Relaxed structures: WCr2

The outermost plane of Cr on both faces of a (001) film of WCr2 was replaced by V, Mn or Mo. The film has 9 atoms in its cell. They relaxed, at the in-plane lattice that an earlier step gave it.

A (001) film of WCr2, about 13 Å thick, spin-polarized, relaxed in PBEsol (Quantum ESPRESSO):
9
Lattice="2.9459 0 0 0 2.9459 0 0 0 24.8452" pbc="T T F"
Cr 0 0 6.585
W 1.473 1.473 7.996
Cr 0 0 9.534
Cr 1.473 1.473 10.904
W 0 0 12.423
Cr 1.473 1.473 13.941
Cr 0 0 15.311
W 1.473 1.473 16.849
Cr 0 0 18.26

A (001) film of WCr2, about 13 Å thick, spin-polarized, relaxed in r2SCAN (VASP) (doubtful):
9
Lattice="2.9459 0 0 0 2.9459 0 0 0 24.8452" pbc="T T F"
Cr 0 0 6.405
W 1.473 1.473 7.907
Cr 0 0 9.436
Cr 1.473 1.473 10.894
W 0 0 12.423
Cr 1.473 1.473 13.951
Cr 0 0 15.41
W 1.473 1.473 16.939
Cr 0 0 18.44

A (001) film of WCr2, about 13 Å thick, with V for the outermost Cr, spin-polarized, relaxed in PBEsol (Quantum ESPRESSO):
9
Lattice="2.9459 0 0 0 2.9459 0 0 0 24.673" pbc="T T F"
V 0 0 6.406
W 1.473 1.473 7.922
Cr 0 0 9.441
Cr 1.473 1.473 10.823
W 0 0 12.336
Cr 1.473 1.473 13.85
Cr 0 0 15.232
W 1.473 1.473 16.751
V 0 0 18.267

A (001) film of WCr2, about 13 Å thick, with V for the outermost Cr, spin-polarized, relaxed in r2SCAN (VASP) (doubtful):
9
Lattice="2.9459 0 0 0 2.9459 0 0 0 24.673" pbc="T T F"
V 0 0 6.212
W 1.473 1.473 7.809
Cr 0 0 9.369
Cr 1.473 1.473 10.807
W 0 0 12.336
Cr 1.473 1.473 13.866
Cr 0 0 15.304
W 1.473 1.473 16.864
V 0 0 18.461

A (001) film of WCr2, about 13 Å thick, with Mn for the outermost Cr, relaxed in PBEsol (Quantum ESPRESSO):
9
Lattice="2.9459 0 0 0 2.9459 0 0 0 24.673" pbc="T T F"
Mn 0 0 6.641
W 1.473 1.473 7.873
Cr 0 0 9.47
Cr 1.473 1.473 10.803
W 0 0 12.336
Cr 1.473 1.473 13.87
Cr 0 0 15.203
W 1.473 1.473 16.799
Mn 0 0 18.032

A (001) film of WCr2, about 13 Å thick, with Mn for the outermost Cr, relaxed in r2SCAN (VASP):
9
Lattice="2.9459 0 0 0 2.9459 0 0 0 24.673" pbc="T T F"
Mn 0 0 6.588
W 1.473 1.473 7.835
Cr 0 0 9.459
Cr 1.473 1.473 10.787
W 0 0 12.336
Cr 1.473 1.473 13.886
Cr 0 0 15.214
W 1.473 1.473 16.838
Mn 0 0 18.085

A (001) film of WCr2, about 13 Å thick, with Mo for the outermost Cr, relaxed in PBEsol (Quantum ESPRESSO):
9
Lattice="2.9459 0 0 0 2.9459 0 0 0 24.673" pbc="T T F"
Mo 0 0 6.344
W 1.473 1.473 7.93
Cr 0 0 9.45
Cr 1.473 1.473 10.825
W 0 0 12.336
Cr 1.473 1.473 13.848
Cr 0 0 15.223
W 1.473 1.473 16.743
Mo 0 0 18.329

A (001) film of WCr2, about 13 Å thick, with Mo for the outermost Cr, relaxed in r2SCAN (VASP):
9
Lattice="2.9459 0 0 0 2.9459 0 0 0 24.673" pbc="T T F"
Mo 0 0 6.29
W 1.473 1.473 7.905
Cr 0 0 9.435
Cr 1.473 1.473 10.809
W 0 0 12.336
Cr 1.473 1.473 13.864
Cr 0 0 15.238
W 1.473 1.473 16.768
Mo 0 0 18.383
